C5H3Cl2HgI2Bi (C2/c)

C5H3Cl2HgI2Bi was built from C5H3Cl2HgI2N (C2/c) by replacing N by Bi.

How was it computed?
The geometry is from r2SCAN+D3(BJ) (our DFT code, 500 eV cutoff) under symmetry constraints. Single-point runs followed with the hybrid HSE06+D3(BJ) (VASP).

Computing times, on virtual CPUs of a shared AMD EPYC server
Method | k-points | One run
r2SCAN+D3(BJ) (our DFT code) | 5×5×5 | 2.3 min on 16 CPUs
r2SCAN+D3(BJ) (VASP) | 5×5×5 | not given
MS1 (VASP) | 5×5×5 | not given
MN12-SX (VASP) | 3×3×3 | not given
HSE06+D3(BJ) (VASP) | 3×3×3 | not given
One run is the wall time to compute the 56-atom cell from scratch, at fixed geometry with those k-points, plus any analysis of its bands, orbitals and charges, which differs between methods.

An atom moved by 2.1 Å as the cell relaxed, so its bonds may not be those that it was built with. Spin-orbit coupling is left out of the properties listed below, though the crystal holds Bi, Hg and I. The formation energy's elemental references include diamond-cubic C and the I2 molecule.

Where are the atoms?
Monoclinic, C2/c (No. 15), with a = 31.814 Å, b = 4.294 Å, c = 20.352 Å, β = 117.5°
H 8f (0.2329, 0.424, 0.2391), 8f (0.1474, 0.239, 0.3439), 8f (0.0622, 0.229, 0.6527)
C 8f (0.1983, 0.461, 0.2355), 8f (0.1893, 0.345, 0.2907), 8f (0.1475, 0.356, 0.2971), 8f (0.3938, 0.006, 0.2530), 8f (0.4032, 0.167, 0.3164)
Bi 8f (0.3521, 0.227, 0.3569)
Cl 8f (0.2362, 0.148, 0.3646), 8f (0.0591, 0.479, 0.2711)
I 8f (0.3260, 0.321, 0.0242), 8f (0.0292, 0.129, 0.4368)
Hg 8f (0.4030, 0.002, 0.0557)

What does the calculation predict?
Band gap (eV): r2SCAN+D3(BJ) gives 1.83, HSE06+D3(BJ) gives 2.34
Formation energy (eV/atom): r2SCAN+D3(BJ) gives −0.024
Volume per atom (Å³): r2SCAN+D3(BJ) gives 22.02
Harmonic-mean hole mass (m_e): r2SCAN+D3(BJ) gives 3.00

In r2SCAN+D3(BJ) the gap is indirect; the valence edge is mainly C p and Bi p; the conduction edge is mainly I p and Hg s. Local-orbital LDA in the program CP2K disagrees on the volume per atom, giving 20.08 Å³. The machine-learned potential MACE-MPA-0+D3(BJ) has no result, as it relaxes the crystal to another structure.